Relaxed structures: Ca4Cu8SiGeAs6

In Ca4Cu8SiGeAs6, every Si atom was replaced by Ga, Sn or Pb. Each began in the structure of Ca4Cu8SiGeAs6, and the atoms and the lattice relaxed within its symmetry.

Ca4Cu8SiGeAs6 (I-42m), relaxed in HSE03:
{"group": "I-42m", "cell": {"a": 5.778, "c": 21.081}, "sites": [["As", "4c", 0, 0.5, 0], ["As", "8i", 0.2493, 0.2493, 0.8182], ["Ca", "8i", 0.2487, 0.2487, 0.6307], ["Cu", "4d", 0, 0.5, 0.25], ["Cu", "4e", 0, 0, 0.2502], ["Cu", "8i", 0.2418, 0.2418, 0.9316], ["Ge", "2b", 0, 0, 0.5], ["Si", "2a", 0, 0, 0]]}

Ca4Cu8GaGeAs6 (I-42m), relaxed in PBEsol:
{"group": "I-42m", "cell": {"a": 5.741, "c": 20.617}, "sites": [["As", "4c", 0, 0.5, 0], ["As", "8i", 0.2498, 0.2498, 0.3174], ["Ca", "8i", 0.2499, 0.2499, 0.1299], ["Cu", "4d", 0, 0.5, 0.25], ["Cu", "4e", 0, 0, 0.2499], ["Cu", "8i", 0.2492, 0.2492, 0.4314], ["Ga", "2a", 0, 0, 0], ["Ge", "2b", 0, 0, 0.5]]}

Ca4Cu8GaGeAs6 (I-42m), relaxed in HSE06:
{"group": "I-42m", "cell": {"a": 5.791, "c": 21.13}, "sites": [["As", "4c", 0, 0.5, 0], ["As", "8i", 0.2499, 0.2499, 0.8179], ["Ca", "8i", 0.2495, 0.2495, 0.6321], ["Cu", "4d", 0, 0.5, 0.25], ["Cu", "4e", 0, 0, 0.2499], ["Cu", "8i", 0.2483, 0.2483, 0.4306], ["Ga", "2a", 0, 0, 0], ["Ge", "2b", 0, 0, 0.5]]}

Ca4Cu8GaGeAs6 (I-42m), relaxed in HSE03:
{"group": "I-42m", "cell": {"a": 5.799, "c": 21.125}, "sites": [["As", "4c", 0, 0.5, 0], ["As", "8i", 0.2499, 0.2499, 0.8178], ["Ca", "8i", 0.2495, 0.2495, 0.6318], ["Cu", "4d", 0, 0.5, 0.25], ["Cu", "4e", 0, 0, 0.2499], ["Cu", "8i", 0.2484, 0.2484, 0.4306], ["Ga", "2a", 0, 0, 0], ["Ge", "2b", 0, 0, 0.5]]}

Ca4Cu8SnGeAs6 (I-42m), relaxed in PBEsol:
{"group": "I-42m", "cell": {"a": 5.807, "c": 20.754}, "sites": [["As", "4c", 0, 0.5, 0], ["As", "8i", 0.2489, 0.2489, 0.3161], ["Ca", "8i", 0.2494, 0.2494, 0.1329], ["Cu", "4d", 0, 0.5, 0.25], ["Cu", "4e", 0, 0, 0.2494], ["Cu", "8i", 0.2385, 0.2385, 0.429], ["Ge", "2b", 0, 0, 0.5], ["Sn", "2a", 0, 0, 0]]}

Ca4Cu8SnGeAs6 (I-42m), relaxed in HSE06:
{"group": "I-42m", "cell": {"a": 5.85, "c": 21.295}, "sites": [["As", "4c", 0, 0.5, 0], ["As", "8i", 0.2489, 0.2489, 0.3167], ["Ca", "8i", 0.249, 0.249, 0.1348], ["Cu", "4d", 0, 0.5, 0.25], ["Cu", "4e", 0, 0, 0.2495], ["Cu", "8i", 0.2386, 0.2386, 0.4281], ["Ge", "2b", 0, 0, 0.5], ["Sn", "2a", 0, 0, 0]]}

Ca4Cu8SnGeAs6 (I-42m), relaxed in HSE03:
{"group": "I-42m", "cell": {"a": 5.858, "c": 21.293}, "sites": [["As", "4c", 0, 0.5, 0], ["As", "8i", 0.2489, 0.2489, 0.3167], ["Ca", "8i", 0.249, 0.249, 0.1346], ["Cu", "4d", 0, 0.5, 0.25], ["Cu", "4e", 0, 0, 0.2495], ["Cu", "8i", 0.2385, 0.2385, 0.4282], ["Ge", "2b", 0, 0, 0.5], ["Sn", "2a", 0, 0, 0]]}

Ca4Cu8PbGeAs6 (I-42m), relaxed in PBEsol:
{"group": "I-42m", "cell": {"a": 5.846, "c": 20.751}, "sites": [["As", "4c", 0, 0.5, 0], ["As", "8i", 0.2487, 0.2487, 0.3155], ["Ca", "8i", 0.2494, 0.2494, 0.134], ["Cu", "4d", 0, 0.5, 0.25], ["Cu", "4e", 0, 0, 0.2492], ["Cu", "8i", 0.2317, 0.2317, 0.4281], ["Ge", "2b", 0, 0, 0.5], ["Pb", "2a", 0, 0, 0]]}

Ca4Cu8PbGeAs6 (I-42m), relaxed in HSE06:
{"group": "I-42m", "cell": {"a": 5.893, "c": 21.282}, "sites": [["As", "4c", 0, 0.5, 0], ["As", "8i", 0.2488, 0.2488, 0.3161], ["Ca", "8i", 0.249, 0.249, 0.136], ["Cu", "4d", 0, 0.5, 0.25], ["Cu", "4e", 0, 0, 0.2494], ["Cu", "8i", 0.2311, 0.2311, 0.4274], ["Ge", "2b", 0, 0, 0.5], ["Pb", "2a", 0, 0, 0]]}

Ca4Cu8PbGeAs6 (I-42m), relaxed in HSE03:
{"group": "I-42m", "cell": {"a": 5.9, "c": 21.284}, "sites": [["As", "4c", 0, 0.5, 0], ["As", "8i", 0.2488, 0.2488, 0.3161], ["Ca", "8i", 0.249, 0.249, 0.1358], ["Cu", "4d", 0, 0.5, 0.25], ["Cu", "4e", 0, 0, 0.2494], ["Cu", "8i", 0.2311, 0.2311, 0.4274], ["Ge", "2b", 0, 0, 0.5], ["Pb", "2a", 0, 0, 0]]}
